Computed properties of Ca2Pd4SiGeP2 (Amm2)

This crystal was modelled from CaPd2SiAs (I4mm) by replacing 50% of the Si by Ge in an ordered pattern, then replacing As by P.

Structure relaxed by PBEsol in a DFT program. Relaxed separately: the hybrid HSE06, the machine-learned potential SevenNet-0 and r2SCAN.

Computing times, on virtual CPUs of a shared Intel Xeon server
Method | k-points | One run
PBEsol | 6×6×5 | 2 min on 1 CPU
r2SCAN | 6×6×5 | 1.7 min on 1 CPU
HSE06 | 6×6×5 | 1.9 min on 6 CPUs
SevenNet-0 | n/a | under 1 s on 1 CPU
One run is the wall time to compute the 10-atom cell from scratch, at fixed geometry with those k-points, plus any analysis of its bands, orbitals and charges, which differs between methods.

The formation energy's elemental references include orthorhombic P. HSE06 tends to make a metal's bands too wide and its moments too large, so a GGA is often nearer to measurement. The density of states is a broadened average over interpolated bands, and can be 20% or more from the value at the Fermi level itself.

The crystal is orthorhombic, Amm2 (No. 38), with a = 5.890 Å, b = 5.866 Å, c = 9.808 Å. Its sites are Ge 2a (0, 0, 0.385); Si 2b (1/2, 0, 0.880); Ca 2a (0, 0, 0.001), 2b (1/2, 0, 0.502); P 2b (1/2, 0, 0.110), 2a (0, 0, 0.622); Pd 8f (0.255, 0.253, 0.247).

Property | PBEsol | HSE06 | SevenNet-0 | r2SCAN
Formation energy (eV/atom) | −0.880 | −0.928 | −0.840 | −0.877
Volume per atom (Å³) | 16.94 | 17.31 | 17.74 | 17.30
Bulk modulus (GPa) | 117 | n/a | 96 | 114
Density of states at E_F (states/eV per atom) | 0.42 | 0.31 | n/a | 0.39
Shear modulus (GPa) | 43 | n/a | 22 | 43
Debye temperature from elasticity (K) | 333 | n/a | 242 | 336
Highest phonon at Γ (cm⁻¹) | 415 | n/a | 362 | 415

It has no band gap in PBEsol. It has none in HSE06 either.

At 0 K, PBEsol finds no imaginary vibration at the zone centre.